Relaxed structures: Zr4S5Se3

In Zr4S5Se3, every Zr atom was replaced by Ti, Mo, Hf or W. Each began in the structure of Zr4S5Se3, and the atoms and the lattice relaxed within its symmetry.

Zr4S5Se3 (Pm), relaxed in rVV10 (our DFT code):
{"group": "Pm", "cell": {"a": 6.485, "b": 3.748, "c": 12.001, "beta": 90.35}, "sites": [["S", "1a", 0.3311, 0, 0.6229], ["S", "1a", 0.3378, 0, 0.1163], ["S", "1a", 0.6692, 0, 0.8773], ["S", "1b", 0.1612, 0.5, 0.3808], ["S", "1b", 0.1692, 0.5, 0.8747], ["Se", "1a", 0.6607, 0, 0.367], ["Se", "1b", 0.831, 0.5, 0.6366], ["Se", "1b", 0.84, 0.5, 0.1314], ["Zr", "1a", 0.001, 0, 0.499], ["Zr", "1a", 0.0063, 0, 0.993], ["Zr", "1b", 0.4913, 0.5, 0.5047], ["Zr", "1b", 0.5012, 0.5, 0.9963]]}

Zr4S5Se3 (Pm), relaxed in BEEF-vdW (VASP):
{"group": "Pm", "cell": {"a": 6.471, "b": 3.739, "c": 12.881, "beta": 90.26}, "sites": [["S", "1a", 0.3322, 0, 0.6128], ["S", "1a", 0.3366, 0, 0.1075], ["S", "1a", 0.6687, 0, 0.8866], ["S", "1b", 0.1622, 0.5, 0.3899], ["S", "1b", 0.1682, 0.5, 0.8847], ["Se", "1a", 0.6626, 0, 0.3761], ["Se", "1b", 0.8314, 0.5, 0.6266], ["Se", "1b", 0.8383, 0.5, 0.1223], ["Zr", "1a", 0.0016, 0, 0.4989], ["Zr", "1a", 0.0048, 0, 0.9937], ["Zr", "1b", 0.4928, 0.5, 0.5038], ["Zr", "1b", 0.5006, 0.5, 0.997]]}

Zr4S5Se3 (Pm), relaxed in r2SCAN+rVV10 (our DFT code):
{"group": "Pm", "cell": {"a": 6.434, "b": 3.718, "c": 12.04, "beta": 90.29}, "sites": [["S", "1a", 0.3316, 0, 0.6208], ["S", "1a", 0.3371, 0, 0.1147], ["S", "1a", 0.6689, 0, 0.8791], ["S", "1b", 0.1619, 0.5, 0.3827], ["S", "1b", 0.169, 0.5, 0.8769], ["Se", "1a", 0.6618, 0, 0.3697], ["Se", "1b", 0.8311, 0.5, 0.6337], ["Se", "1b", 0.8391, 0.5, 0.1287], ["Zr", "1a", 0.0011, 0, 0.4996], ["Zr", "1a", 0.0057, 0, 0.9937], ["Zr", "1b", 0.4918, 0.5, 0.5038], ["Zr", "1b", 0.501, 0.5, 0.9965]]}

Ti4S5Se3 (Pm), relaxed in BEEF-vdW (VASP):
{"group": "Pm", "cell": {"a": 6.021, "b": 3.474, "c": 12.651, "beta": 90.51}, "sites": [["S", "1a", 0.3318, 0, 0.613], ["S", "1a", 0.3404, 0, 0.1063], ["S", "1a", 0.6712, 0, 0.8868], ["S", "1b", 0.1582, 0.5, 0.3912], ["S", "1b", 0.1689, 0.5, 0.8846], ["Se", "1a", 0.6606, 0, 0.3775], ["Se", "1b", 0.829, 0.5, 0.6267], ["Se", "1b", 0.8406, 0.5, 0.1217], ["Ti", "1a", 0.0018, 0, 0.5001], ["Ti", "1a", 0.0086, 0, 0.9928], ["Ti", "1b", 0.4877, 0.5, 0.5041], ["Ti", "1b", 0.5013, 0.5, 0.9953]]}

Ti4S5Se3 (Pm), relaxed in r2SCAN+rVV10 (our DFT code):
{"group": "Pm", "cell": {"a": 5.986, "b": 3.457, "c": 11.837, "beta": 90.4}, "sites": [["S", "1a", 0.3329, 0, 0.6204], ["S", "1a", 0.3379, 0, 0.1131], ["S", "1a", 0.669, 0, 0.8799], ["S", "1b", 0.1606, 0.5, 0.3846], ["S", "1b", 0.1682, 0.5, 0.8773], ["Se", "1a", 0.6625, 0, 0.3717], ["Se", "1b", 0.8303, 0.5, 0.6333], ["Se", "1b", 0.8393, 0.5, 0.127], ["Ti", "1a", 0.0036, 0, 0.5007], ["Ti", "1a", 0.0066, 0, 0.9926], ["Ti", "1b", 0.4895, 0.5, 0.5042], ["Ti", "1b", 0.4997, 0.5, 0.9954]]}

Mo4S5Se3 (Pm), relaxed in rVV10 (our DFT code):
{"group": "Pm", "cell": {"a": 5.953, "b": 3.267, "c": 12.279, "beta": 90.39}, "sites": [["Mo", "1a", 0.0548, 0, 0.0118], ["Mo", "1a", 0.0656, 0, 0.5032], ["Mo", "1b", 0.4401, 0.5, 0.0007], ["Mo", "1b", 0.4433, 0.5, 0.4911], ["S", "1a", 0.3283, 0, 0.8671], ["S", "1a", 0.3401, 0, 0.3574], ["S", "1a", 0.6699, 0, 0.1088], ["S", "1b", 0.1599, 0.5, 0.1454], ["S", "1b", 0.1705, 0.5, 0.6373], ["Se", "1a", 0.6817, 0, 0.6167], ["Se", "1b", 0.8194, 0.5, 0.8826], ["Se", "1b", 0.8265, 0.5, 0.3779]]}

Mo4S5Se3 (Pm), relaxed in BEEF-vdW (VASP) (doubtful: it relaxed to a cell whose proportions differ from the given one's by over 8%):
{"group": "Pm", "cell": {"a": 5.902, "b": 3.222, "c": 13.467, "beta": 90.1}, "sites": [["Mo", "1a", 0.0542, 0, 0.0105], ["Mo", "1a", 0.0669, 0, 0.504], ["Mo", "1b", 0.4384, 0.5, 0.9994], ["Mo", "1b", 0.4442, 0.5, 0.4922], ["S", "1a", 0.3272, 0, 0.8778], ["S", "1a", 0.3398, 0, 0.3702], ["S", "1a", 0.6674, 0, 0.0983], ["S", "1b", 0.1597, 0.5, 0.1326], ["S", "1b", 0.1719, 0.5, 0.6261], ["Se", "1a", 0.6818, 0, 0.6069], ["Se", "1b", 0.8197, 0.5, 0.8926], ["Se", "1b", 0.8289, 0.5, 0.3893]]}

Mo4S5Se3 (Pm), relaxed in r2SCAN+rVV10 (our DFT code):
{"group": "Pm", "cell": {"a": 5.852, "b": 3.218, "c": 12.405, "beta": 90.34}, "sites": [["Mo", "1a", 0.0559, 0, 0.0118], ["Mo", "1a", 0.0641, 0, 0.5029], ["Mo", "1b", 0.4409, 0.5, 0.0005], ["Mo", "1b", 0.4424, 0.5, 0.4909], ["S", "1a", 0.3295, 0, 0.8696], ["S", "1a", 0.3387, 0, 0.3599], ["S", "1a", 0.6707, 0, 0.1069], ["S", "1b", 0.1616, 0.5, 0.1428], ["S", "1b", 0.1693, 0.5, 0.6343], ["Se", "1a", 0.6798, 0, 0.6134], ["Se", "1b", 0.8209, 0.5, 0.8861], ["Se", "1b", 0.8262, 0.5, 0.3809]]}

Hf4S5Se3 (Pm), relaxed in rVV10 (our DFT code):
{"group": "Pm", "cell": {"a": 6.429, "b": 3.716, "c": 12.047, "beta": 90.39}, "sites": [["Hf", "1a", 0.0006, 0, 0.4999], ["Hf", "1a", 0.0066, 0, 0.9933], ["Hf", "1b", 0.4911, 0.5, 0.504], ["Hf", "1b", 0.5017, 0.5, 0.9962], ["S", "1a", 0.3312, 0, 0.6217], ["S", "1a", 0.3382, 0, 0.1151], ["S", "1a", 0.6692, 0, 0.878], ["S", "1b", 0.1606, 0.5, 0.3822], ["S", "1b", 0.1693, 0.5, 0.8756], ["Se", "1a", 0.6604, 0, 0.3681], ["Se", "1b", 0.8307, 0.5, 0.6358], ["Se", "1b", 0.8404, 0.5, 0.1302]]}

Hf4S5Se3 (Pm), relaxed in BEEF-vdW (VASP):
{"group": "Pm", "cell": {"a": 6.401, "b": 3.7, "c": 12.92, "beta": 90.38}, "sites": [["Hf", "1a", 0.0017, 0, 0.5003], ["Hf", "1a", 0.0048, 0, 0.994], ["Hf", "1b", 0.4929, 0.5, 0.5033], ["Hf", "1b", 0.5004, 0.5, 0.9962], ["S", "1a", 0.3331, 0, 0.6122], ["S", "1a", 0.3371, 0, 0.106], ["S", "1a", 0.6682, 0, 0.8868], ["S", "1b", 0.1616, 0.5, 0.3915], ["S", "1b", 0.1674, 0.5, 0.8851], ["Se", "1a", 0.6626, 0, 0.3773], ["Se", "1b", 0.8317, 0.5, 0.6263], ["Se", "1b", 0.8384, 0.5, 0.121]]}

Hf4S5Se3 (Pm), relaxed in r2SCAN+rVV10 (our DFT code):
{"group": "Pm", "cell": {"a": 6.362, "b": 3.676, "c": 12.088, "beta": 90.31}, "sites": [["Hf", "1a", 0.0012, 0, 0.5003], ["Hf", "1a", 0.0057, 0, 0.994], ["Hf", "1b", 0.492, 0.5, 0.5033], ["Hf", "1b", 0.501, 0.5, 0.9963], ["S", "1a", 0.3318, 0, 0.6197], ["S", "1a", 0.3372, 0, 0.1135], ["S", "1a", 0.6689, 0, 0.8798], ["S", "1b", 0.1616, 0.5, 0.384], ["S", "1b", 0.1688, 0.5, 0.8778], ["Se", "1a", 0.6619, 0, 0.3708], ["Se", "1b", 0.831, 0.5, 0.6329], ["Se", "1b", 0.8391, 0.5, 0.1276]]}

W4S5Se3 (Pm), relaxed in rVV10 (our DFT code):
{"group": "Pm", "cell": {"a": 5.929, "b": 3.288, "c": 12.396, "beta": 90.4}, "sites": [["S", "1a", 0.3319, 0, 0.8663], ["S", "1a", 0.3401, 0, 0.3579], ["S", "1a", 0.6681, 0, 0.1071], ["S", "1b", 0.1577, 0.5, 0.1446], ["S", "1b", 0.1683, 0.5, 0.638], ["Se", "1a", 0.6787, 0, 0.6159], ["Se", "1b", 0.8232, 0.5, 0.8841], ["Se", "1b", 0.8277, 0.5, 0.3798], ["W", "1a", 0.0564, 0, 0.0108], ["W", "1a", 0.0648, 0, 0.5041], ["W", "1b", 0.4409, 0.5, 0.9999], ["W", "1b", 0.4424, 0.5, 0.4915]]}

W4S5Se3 (Pm), relaxed in BEEF-vdW (VASP) (doubtful: it relaxed to a cell whose proportions differ from the given one's by over 8%):
{"group": "Pm", "cell": {"a": 5.886, "b": 3.242, "c": 13.567, "beta": 90.09}, "sites": [["S", "1a", 0.3301, 0, 0.1226], ["S", "1a", 0.3423, 0, 0.63], ["S", "1a", 0.6647, 0, 0.9027], ["S", "1b", 0.156, 0.5, 0.8674], ["S", "1b", 0.1695, 0.5, 0.3735], ["Se", "1a", 0.6793, 0, 0.3942], ["Se", "1b", 0.8221, 0.5, 0.1061], ["Se", "1b", 0.8316, 0.5, 0.6094], ["W", "1a", 0.0546, 0, 0.9898], ["W", "1a", 0.0671, 0, 0.4958], ["W", "1b", 0.4386, 0.5, 0.0007], ["W", "1b", 0.4441, 0.5, 0.5078]]}

W4S5Se3 (Pm), relaxed in r2SCAN+rVV10 (our DFT code):
{"group": "Pm", "cell": {"a": 5.831, "b": 3.237, "c": 12.493, "beta": 90.39}, "sites": [["S", "1a", 0.3315, 0, 0.8688], ["S", "1a", 0.3393, 0, 0.3602], ["S", "1a", 0.6684, 0, 0.1052], ["S", "1b", 0.1589, 0.5, 0.1422], ["S", "1b", 0.1685, 0.5, 0.635], ["Se", "1a", 0.6782, 0, 0.6126], ["Se", "1b", 0.8233, 0.5, 0.8875], ["Se", "1b", 0.8279, 0.5, 0.3827], ["W", "1a", 0.0566, 0, 0.011], ["W", "1a", 0.0645, 0, 0.5038], ["W", "1b", 0.4407, 0.5, 0.9998], ["W", "1b", 0.4422, 0.5, 0.4912]]}

Ti4S5Se3 (Pm), held on the lattice of Zr4S5Se3, relaxed in rVV10 (our DFT code):
{"group": "Pm", "cell": {"a": 6.482, "b": 3.752, "c": 11.997, "beta": 90.32}, "sites": [["S", "1a", 0.3358, 0, 0.6104], ["S", "1a", 0.3403, 0, 0.108], ["S", "1a", 0.6609, 0, 0.8882], ["S", "1b", 0.1546, 0.5, 0.3918], ["S", "1b", 0.1637, 0.5, 0.8882], ["Se", "1a", 0.6638, 0, 0.3789], ["Se", "1b", 0.8279, 0.5, 0.6243], ["Se", "1b", 0.8332, 0.5, 0.1189], ["Ti", "1a", 0.0154, 0, 0.5141], ["Ti", "1a", 0.0321, 0, 0.0087], ["Ti", "1b", 0.4745, 0.5, 0.4884], ["Ti", "1b", 0.4976, 0.5, 0.9802]]}

Ti4S5Se3 (Pm), held on the lattice of Zr4S5Se3, relaxed in BEEF-vdW (VASP):
{"group": "Pm", "cell": {"a": 6.469, "b": 3.743, "c": 12.882, "beta": 90.2}, "sites": [["S", "1a", 0.3343, 0, 0.6038], ["S", "1a", 0.3418, 0, 0.0991], ["S", "1a", 0.6579, 0, 0.8938], ["S", "1b", 0.1538, 0.5, 0.4019], ["S", "1b", 0.1646, 0.5, 0.896], ["Se", "1a", 0.6616, 0, 0.3893], ["Se", "1b", 0.8258, 0.5, 0.616], ["Se", "1b", 0.8328, 0.5, 0.1078], ["Ti", "1a", 0.0148, 0, 0.5145], ["Ti", "1a", 0.0368, 0, 0.0073], ["Ti", "1b", 0.4748, 0.5, 0.4909], ["Ti", "1b", 0.501, 0.5, 0.9795]]}

Ti4S5Se3 (Pm), held on the lattice of Zr4S5Se3, relaxed in r2SCAN+rVV10 (our DFT code):
{"group": "Pm", "cell": {"a": 6.433, "b": 3.721, "c": 12.037, "beta": 90.27}, "sites": [["S", "1a", 0.3343, 0, 0.6087], ["S", "1a", 0.3393, 0, 0.1049], ["S", "1a", 0.6649, 0, 0.8911], ["S", "1b", 0.1562, 0.5, 0.3944], ["S", "1b", 0.1652, 0.5, 0.8896], ["Se", "1a", 0.6633, 0, 0.3814], ["Se", "1b", 0.8269, 0.5, 0.6214], ["Se", "1b", 0.8346, 0.5, 0.1164], ["Ti", "1a", 0.0123, 0, 0.5103], ["Ti", "1a", 0.0262, 0, 0.0062], ["Ti", "1b", 0.4797, 0.5, 0.4924], ["Ti", "1b", 0.4972, 0.5, 0.9832]]}
